Computed properties of TaCr2CN2 (P3m1)

TaCr2CN2 was derived from TaW2CN2 (P3m1; itself made from WN by substitution) by replacing W by Cr.

How was it computed?
We optimised the atoms and lattice with plane-wave r2SCAN in VASP, keeping the symmetry. For comparison we relaxed it with PBEsol (VASP) and the machine-learned potential PET-OMat-S.

Computing times, on virtual CPUs of a shared Intel Xeon server
Method | k-points | One run
r2SCAN (VASP) | 16×16×5 | 4.7 min on 1 CPU
PBEsol (VASP) | 16×16×5 | 2.3 min on 1 CPU
MS2 (VASP) | 16×16×5 | 4.5 min on 1 CPU
PET-OMat-S | n/a | under 1 s on 1 CPU
One run is the wall time to compute the 6-atom cell from scratch, at fixed geometry with those k-points, plus any analysis of its bands, orbitals and charges, which differs between methods.

The properties listed below are for a state with no moment on Cr. The formation energy's elemental references include diamond-cubic C. The density of states is a broadened average over interpolated bands, and can be 20% or more from the value at the Fermi level itself.

Where are the atoms?
The crystal is trigonal, P3m1 (No. 156), with a = 2.805 Å, c = 8.064 Å. Its sites are C 1a (0, 0, 0.689); N 1a (0, 0, 0.001), 1a (0, 0, 0.312); Ta 1b (1/3, 2/3, 0.499); Cr 1b (1/3, 2/3, 0.157), 1b (1/3, 2/3, 0.842).

What is known of its stability?
At 0 K, PET-OMat-S finds no imaginary vibration in a supercell of 24 atoms.

What does the calculation predict?
Property | Method and value
Formation energy (eV/atom) | r2SCAN gives −0.434, PBEsol gives −0.595, PET-OMat-S gives −0.496
Volume per atom (Å³) | r2SCAN gives 9.16, PBEsol gives 8.97, PET-OMat-S gives 9.16
Bulk modulus (GPa) | PET-OMat-S gives 319
Density of states at E_F (states/eV per atom) | r2SCAN gives 0.35, PBEsol gives 0.35

It has no band gap in r2SCAN, and the states at the Fermi level are mainly Cr d.